Relaxed structures: TaB2

In TaB2, one Ta atom in 8 was replaced by Nb or W. All runs used one cell of 24 atoms, in which the atoms and the lattice relaxed.

TaB2 (P6/mmm), relaxed in optB86b-vdW (VASP):
{"group": "P6/mmm", "cell": {"a": 3.093, "c": 3.327}, "sites": [["B", "2d", "1/3", "2/3", 0.5], ["Ta", "1a", 0, 0, 0]]}

Nb substituting for Ta in TaB2 (P6/mmm), 1 in 8, relaxed in r2SCAN (VASP):
{"group": "P6/mmm", "cell": {"a": 6.183, "c": 6.634}, "sites": [["B", "4h", "1/3", "2/3", 0.2502], ["B", "12o", 0.1668, 0.3336, 0.2505], ["Nb", "1a", 0, 0, 0], ["Ta", "1b", 0, 0, 0.5], ["Ta", "3f", 0, 0.5, 0], ["Ta", "3g", 0, 0.5, 0.5]]}

Nb substituting for Ta in TaB2 (P6/mmm), 1 in 8, relaxed in PBEsol (Quantum ESPRESSO):
{"group": "P6/mmm", "cell": {"a": 6.171, "c": 6.584}, "sites": [["B", "4h", "1/3", "2/3", 0.2501], ["B", "12o", 0.1668, 0.3336, 0.2505], ["Nb", "1a", 0, 0, 0], ["Ta", "1b", 0, 0, 0.5], ["Ta", "3f", 0, 0.5, 0], ["Ta", "3g", 0, 0.5, 0.5]]}

Nb substituting for Ta in TaB2 (P6/mmm), 1 in 8, relaxed in optB86b-vdW (VASP):
{"group": "P6/mmm", "cell": {"a": 6.188, "c": 6.655}, "sites": [["B", "4h", "1/3", "2/3", 0.2502], ["B", "12o", 0.1668, 0.3335, 0.2504], ["Nb", "1a", 0, 0, 0], ["Ta", "1b", 0, 0, 0.5], ["Ta", "3f", 0, 0.5, 0], ["Ta", "3g", 0, 0.5, 0.5]]}

Nb substituting for Ta in TaB2 (P6/mmm), 1 in 8, relaxed in LAK (VASP):
{"group": "P6/mmm", "cell": {"a": 6.203, "c": 6.712}, "sites": [["B", "4h", "1/3", "2/3", 0.2502], ["B", "12o", 0.1668, 0.3336, 0.2506], ["Nb", "1a", 0, 0, 0], ["Ta", "1b", 0, 0, 0.5], ["Ta", "3f", 0, 0.5, 0], ["Ta", "3g", 0, 0.5, 0.5]]}

W substituting for Ta in TaB2 (P6/mmm), 1 in 8, relaxed in r2SCAN (VASP):
{"group": "P6/mmm", "cell": {"a": 6.173, "c": 6.612}, "sites": [["B", "4h", "1/3", "2/3", 0.2493], ["B", "12o", 0.1663, 0.3327, 0.2495], ["Ta", "1b", 0, 0, 0.5], ["Ta", "3f", 0, 0.5, 0], ["Ta", "3g", 0, 0.5, 0.5], ["W", "1a", 0, 0, 0]]}

W substituting for Ta in TaB2 (P6/mmm), 1 in 8, relaxed in PBEsol (Quantum ESPRESSO):
{"group": "P6/mmm", "cell": {"a": 6.161, "c": 6.562}, "sites": [["B", "4h", "1/3", "2/3", 0.2492], ["B", "12o", 0.1664, 0.3327, 0.2496], ["Ta", "1b", 0, 0, 0.5], ["Ta", "3f", 0, 0.5, 0], ["Ta", "3g", 0, 0.5, 0.5], ["W", "1a", 0, 0, 0]]}

W substituting for Ta in TaB2 (P6/mmm), 1 in 8, relaxed in optB86b-vdW (VASP):
{"group": "P6/mmm", "cell": {"a": 6.176, "c": 6.641}, "sites": [["B", "4h", "1/3", "2/3", 0.2493], ["B", "12o", 0.1664, 0.3327, 0.2495], ["Ta", "1b", 0, 0, 0.5], ["Ta", "3f", 0, 0.5, 0], ["Ta", "3g", 0, 0.5, 0.5], ["W", "1a", 0, 0, 0]]}

W substituting for Ta in TaB2 (P6/mmm), 1 in 8, relaxed in LAK (VASP):
{"group": "P6/mmm", "cell": {"a": 6.186, "c": 6.701}, "sites": [["B", "4h", "1/3", "2/3", 0.2493], ["B", "12o", 0.1663, 0.3326, 0.2495], ["Ta", "1b", 0, 0, 0.5], ["Ta", "3f", 0, 0.5, 0], ["Ta", "3g", 0, 0.5, 0.5], ["W", "1a", 0, 0, 0]]}
